Computed properties of In2AlTe4 (I-42m)

The starting structure is a calculated one from the Alexandria database (agm003455223).

Method
We optimised the atoms and lattice with plane-wave PBEsol in our DFT code, keeping the symmetry. For comparison we relaxed it with r2SCAN (GPAW), r2SCAN-L (VASP) and LDA (VASP).

Computing times, on virtual CPUs of a shared AMD EPYC server
Method | k-points | One run
PBEsol (our DFT code) | 7×7×7 | 65 s on 1 CPU
LDA (VASP) | 7×7×7 | not given
r2SCAN (GPAW) | 7×7×7 | not given
r2SCAN-L (VASP) | 7×7×7 | not given
HSE06 (our DFT code) | 6×6×6 | 51 s on 8 CPUs
HISS+SOC (our DFT code) | 6×6×6 | 3.5 min on 16 CPUs
One run is the wall time to compute the 7-atom cell from scratch, at fixed geometry with those k-points, plus any analysis of its bands, orbitals and charges, which differs between methods.

r2SCAN-L is an orbital-free form of r2SCAN, which takes the density's Laplacian in place of the kinetic energy density. The density of states is a broadened average over interpolated bands, and can be 20% or more from the value at the Fermi level itself.

Properties
Method | Formation energy (eV/atom) | Volume per atom (Å³) | Density of states within 0.4 eV of E_F (states/eV per atom)
PBEsol | −0.253 | 33.88 | 0.29
r2SCAN | −0.419 | 36.42 | 0.31
r2SCAN-L | n/a | 36.71 | 0.32
LDA | −0.246 | 32.51 | 0.27

It has no band gap in PBEsol, and the states at the Fermi level are mainly Te p and In s. It has none in HSE06 or HISS+SOC either. The machine-learned potential PET-OMAD-S has no result, as it relaxes the crystal to another structure.

Stability
At 0 K, PBEsol finds almost no stiffness against one strain.

Structure
The crystal is tetragonal, I-42m (No. 121), with a = 6.940 Å, c = 9.847 Å. Its sites are Al 2a (0, 0, 0); In 4d (0, 1/2, 1/4); Te 8i (0.250, 0.250, 0.404).